Relaxed structures: InBN2

In InBN2, every In atom was replaced by Al, Sc or Sb. Each began in the structure of InBN2, and the atoms and the lattice relaxed within its symmetry.

ScBN2 (R3m), unstable to distortion according to a learned potential, relaxed in PBEsol (GPAW):
{"group": "R3m", "cell": {"a": 2.969, "c": 15.356}, "sites": [["B", "3a", 0, 0, 0.5056], ["N", "3a", 0, 0, 0.1387], ["N", "3a", 0, 0, 0.6041], ["Sc", "3a", 0, 0, 0.0015]]}
